Crystal record: Ti4S3Se3Te2 (Pm)

This crystal was derived from Mo4S3Se3Te2 (Pm; itself made from W2Se3Te by substitution) by replacing Mo by Ti.

Structure relaxed by PBE+D3(BJ) in the program VASP. Also run on that structure: LAK (VASP).

Computing times, on virtual CPUs of a shared server
Method | k-points | One run
PBE+D3(BJ) (VASP) | 6×10×3 | 3.4 min on 4 CPUs
LAK (VASP) | 6×10×3 | 8.3 min on 4 CPUs
One run is the wall time to compute the 12-atom cell from scratch, at fixed geometry with those k-points, plus any analysis of its bands, orbitals and charges, which differs between methods.

The density of states is a broadened average over interpolated bands, and can be 20% or more from the value at the Fermi level itself. The orbitals' densities at the program's own Fermi level add up to more than the PBE+D3(BJ) density of states. Two such values in three are over 10% too low, and some by half. The formation energy's elemental references include the S8 molecule.

The crystal is monoclinic (Pm). Its primitive cell in extended XYZ format, in Å:
12
Lattice="5.9139 0 0.0053 0 -3.4345 0 -0.0126 0 -12.5633" pbc="T T T"
S 5.903 0 -4.582
S 2.949 -1.717 -4.591
S 4.927 -1.717 -11.004
Se 5.902 0 -1.493
Se 1.965 0 -11.177
Se 2.948 -1.717 -1.505
Ti 5.876 0 -9.659
Ti 1.964 0 -3.185
Ti 2.97 -1.717 -9.652
Ti 4.923 -1.717 -3.164
Te 1.972 0 -7.685
Te 4.935 -1.717 -7.639

Property | PBE+D3(BJ) | LAK
Formation energy (eV/atom) | −0.998 | n/a
Volume per atom (Å³) | 21.26 | n/a
Density of states within 0.4 eV of E_F (states/eV per atom) | 0.60 | 0.46

It has no band gap in PBE+D3(BJ), and the states at the Fermi level are mainly Ti d.